Relaxed structures: Pb2SnSeTe2

One point defect at a time was put into Pb2SnSeTe2: Se vacancy (next to 4 Pb and 2 Sn); Se vacancy (next to 3 Pb and 3 Sn); Te vacancy (site 2 of 4). The perfect cell has 24 atoms. Its lattice was held, and the atoms relaxed.

Pb2SnSeTe2 (P1), relaxed in PBEsol:
24
Lattice="-2.561 -4.4408 7.2384 2.561 -4.4408 -7.2384 8.9811 2.2204 7.2446" pbc="T T T"
Te 2.608 -4.438 -7.117
Pb 2.415 -4.44 -2.026
Pb 6.482 -2.231 -1.665
Te 3.691 -6.656 -0.023
Te 3.691 -2.216 -0.023
Te 0.047 -4.438 0.121
Pb 5.168 -4.438 1.673
Sn 8.952 -2.236 1.771
Sn 1.22 -6.667 1.912
Sn 1.22 -2.226 1.912
Se 10.19 -4.433 3.531
Te 6.433 -2.218 3.624
Te 2.67 -4.436 3.675
Te 2.67 0.004 3.675
Pb -0.146 -4.44 5.213
Pb 7.732 -4.441 5.429
Pb 7.732 0 5.429
Pb 3.921 -2.231 5.574
Se 5.29 -4.435 7.349
Se 5.29 0.005 7.349
Pb 2.606 -4.438 8.912
Sn 6.391 -2.236 9.009
Se 7.629 -4.433 10.769
Te 3.872 -2.218 10.862

A neutral Se vacancy (next to 4 Pb and 2 Sn) in Pb2SnSeTe2 (P1), 24-atom cell, relaxed in PBEsol:
23
Lattice="-2.561 -4.4408 7.2384 2.561 -4.4408 -7.2384 8.9811 2.2204 7.2446" pbc="T T T"
Te 2.574 -4.453 -7.112
Pb 2.407 -4.48 -2.025
Pb 6.469 -2.327 -1.626
Te 3.696 -6.65 -0.034
Te 3.629 -2.231 -0.04
Te -0.005 -4.456 0.117
Pb 5.285 -4.414 1.576
Sn 8.996 -2.099 1.822
Sn 1.316 -6.618 1.947
Sn 1.221 -2.274 1.921
Se 10.148 -4.439 3.52
Te 6.356 -6.663 3.597
Te 6.386 -2.235 3.632
Te 2.707 -4.442 3.697
Te 2.644 -0.024 3.677
Pb -0.083 -4.378 5.217
Pb 7.753 -4.482 5.402
Pb 7.747 0.015 5.404
Pb 4.038 -2.07 5.724
Se 5.252 -4.437 7.334
Pb 2.623 -4.482 8.904
Sn 6.345 -2.309 8.989
Se 7.561 -4.428 10.715

A neutral Se vacancy (next to 3 Pb and 3 Sn) in Pb2SnSeTe2 (P1), 24-atom cell, relaxed in PBEsol:
23
Lattice="-2.561 -4.4408 7.2384 2.561 -4.4408 -7.2384 8.9811 2.2204 7.2446" pbc="T T T"
Te 2.59 -4.44 -7.128
Pb 2.334 -4.221 -2.042
Pb 6.5 -2.169 -1.617
Te 3.67 -6.647 -0.141
Te 3.664 -2.216 -0.029
Te 0.047 -4.436 0.128
Pb 5.157 -4.486 1.677
Sn 8.925 -2.38 1.796
Sn 1.411 -6.692 1.884
Sn 1.218 -2.192 1.97
Se 10.153 -4.455 3.526
Te 6.438 -2.196 3.602
Te 2.61 -4.446 3.687
Te 2.659 -0.01 3.689
Pb -0.287 -4.66 5.145
Pb 7.99 -0.015 5.355
Pb 7.711 -4.407 5.503
Pb 3.983 -2.293 5.597
Se 5.255 -4.466 7.33
Se 5.267 -0.008 7.363
Pb 2.602 -4.376 8.928
Sn 6.39 -2.048 9.082
Te 3.873 -2.233 10.875

A neutral Te vacancy (site 2 of 4) in Pb2SnSeTe2 (P1), 24-atom cell, relaxed in PBEsol:
23
Lattice="-2.561 -4.4408 7.2384 2.561 -4.4408 -7.2384 8.9811 2.2204 7.2446" pbc="T T T"
Pb 2.464 -4.414 -1.979
Pb 6.299 -2.244 -1.514
Te 3.733 -6.66 -0.024
Te 0.032 -4.421 0.083
Te 0.091 -0.018 0.111
Pb 5.162 -4.245 1.527
Pb 5.12 -0.153 1.579
Sn 8.996 -2.199 1.785
Sn 1.239 -6.618 1.901
Sn 1.163 -2.257 1.99
Te 6.303 -6.64 3.524
Se -1.231 -2.247 3.575
Te 6.469 -2.233 3.615
Te 2.722 -4.454 3.676
Te 2.685 0.002 3.667
Pb -0.033 -4.488 5.263
Pb 7.707 0.078 5.384
Pb 7.655 -4.505 5.459
Pb 3.943 -2.192 5.583
Se 5.289 -4.463 7.35
Se 5.313 0.001 7.353
Sn 6.344 -2.247 9.062
Se 7.651 -4.435 10.755
